Relaxed structures: NaLiNb2O6

In NaLiNb2O6 at 2 GPa, every Li atom was replaced by K or Ag. Each began in the structure of NaLiNb2O6, and the atoms and the lattice relaxed at 2 GPa within its symmetry.

NaLiNb2O6 (R3), at 2 GPa, relaxed in PBEsol (VASP):
{"group": "R3", "cell": {"a": 5.302, "c": 13.726}, "sites": [["Li", "3a", 0, 0, 0.7846], ["Na", "3a", 0, 0, 0.2626], ["Nb", "3a", 0, 0, 0.0014], ["Nb", "3a", 0, 0, 0.4975], ["O", "9b", 0.0571, 0.3375, 0.0673], ["O", "9b", 0.0916, 0.7475, 0.5652]]}

NaKNb2O6 (R3), at 2 GPa, relaxed in PBEsol (VASP):
{"group": "R3", "cell": {"a": 5.581, "c": 13.745}, "sites": [["K", "3a", 0, 0, 0.2532], ["Na", "3a", 0, 0, 0.7421], ["Nb", "3a", 0, 0, 0.4985], ["Nb", "3a", 0, 0, 0.9989], ["O", "9b", 0.0009, 0.5322, 0.76], ["O", "9b", 0.0034, 0.4855, 0.2612]]}

NaAgNb2O6 (R3), at 2 GPa, relaxed in PBEsol (VASP):
{"group": "R3", "cell": {"a": 5.465, "c": 13.685}, "sites": [["Ag", "3a", 0, 0, 0.2539], ["Na", "3a", 0, 0, 0.7401], ["Nb", "3a", 0, 0, 0.4971], ["Nb", "3a", 0, 0, 0.9986], ["O", "9b", 0.0034, 0.5712, 0.761], ["O", "9b", 0.0038, 0.4309, 0.2613]]}
